Computed properties of NbSnPtSe6 (R3)

This crystal was modelled from NbSnPtS6 (R3; itself made from SnS2 by substitution) by replacing S by Se.

Method
The geometry is from r2SCAN+rVV10 (our DFT code, 500 eV cutoff) under symmetry constraints. Single-point runs followed with the hybrid HSE06 (our DFT code). Values from rVV10 (our DFT code) follow a separate relaxation.

Computing times, on virtual CPUs of a shared AMD EPYC server
Method | k-points | One run
r2SCAN+rVV10 (our DFT code) | 6×6×6 | 2.2 min on 1 CPU
r2SCAN+rVV10 (VASP) | 6×6×6 | not given
rVV10 (our DFT code) | 6×6×6 | 90 s on 1 CPU
r2SCAN (our DFT code) | 6×6×6 | 71 s on 1 CPU
HSE06 (our DFT code) | 6×6×6 | 2.3 min on 8 CPUs
HISS+SOC (our DFT code) | 6×6×6 | 9.6 min on 16 CPUs
PBEsol+DMFT (w2dynamics) | 6×6×6 | not given
One run is the wall time to compute the 9-atom cell from scratch, at fixed geometry with those k-points, plus any analysis of its bands, orbitals and charges, which differs between methods. DMFT's k-points and times are for primitive cells, which can have fewer atoms, and one run covers its bands and all the iterations of its loop.

A machine-learned potential finds that this structure, once disturbed, distorts and gains at least 17 meV per atom. HSE06 tends to make a metal's bands too wide and its moments too large, so a GGA is often nearer to measurement. The density of states is a broadened average over interpolated bands, and can be 20% or more from the value at the Fermi level itself.

Structure
The crystal is trigonal (R3). Its primitive cell in JSON:
{"lattice_angstrom": [[3.2631, 1.8839, 5.9729], [-3.2631, 1.8839, 5.9729], [0.0, -3.7678, 5.9729]], "species": ["Se", "Se", "Se", "Se", "Se", "Se", "Nb", "Sn", "Pt"], "fractional": [[0.2313, 0.9233, 0.6011], [0.7508, 0.117, 0.3776], [0.9233, 0.6011, 0.2313], [0.3776, 0.7508, 0.117], [0.6011, 0.2313, 0.9233], [0.117, 0.3776, 0.7508], [0.3193, 0.3193, 0.3193], [0.679, 0.679, 0.679], [0.0007, 0.0007, 0.0007]]}

Properties
Property | Method and value
Formation energy (eV/atom) | r2SCAN+rVV10 gives −0.528, rVV10 gives −0.413
Volume per atom (Å³) | r2SCAN+rVV10 gives 24.48, rVV10 gives 25.22
Density of states at E_F (states/eV per atom) | r2SCAN+rVV10 gives 0.40, HSE06 gives 0.29, rVV10 gives 0.46

It has no band gap in r2SCAN+rVV10, and the states at the Fermi level are mainly Nb d and Se p. It has none in HSE06 or HISS+SOC either. BEEF-vdW in the program VASP disagrees on the volume per atom, giving 27.43 Å³. Dynamical mean-field theory (PBEsol+DMFT in w2dynamics; U = 3 eV and J = 0.48 eV on Nb d; a static U of 3 eV on Se p) describes the paramagnet at 600 K. Such results depend on U and J, and some true Mott insulators stay metals. The paramagnet is a Fermi liquid. It has a mass enhancement of 1.1 and no large unscreened d moment.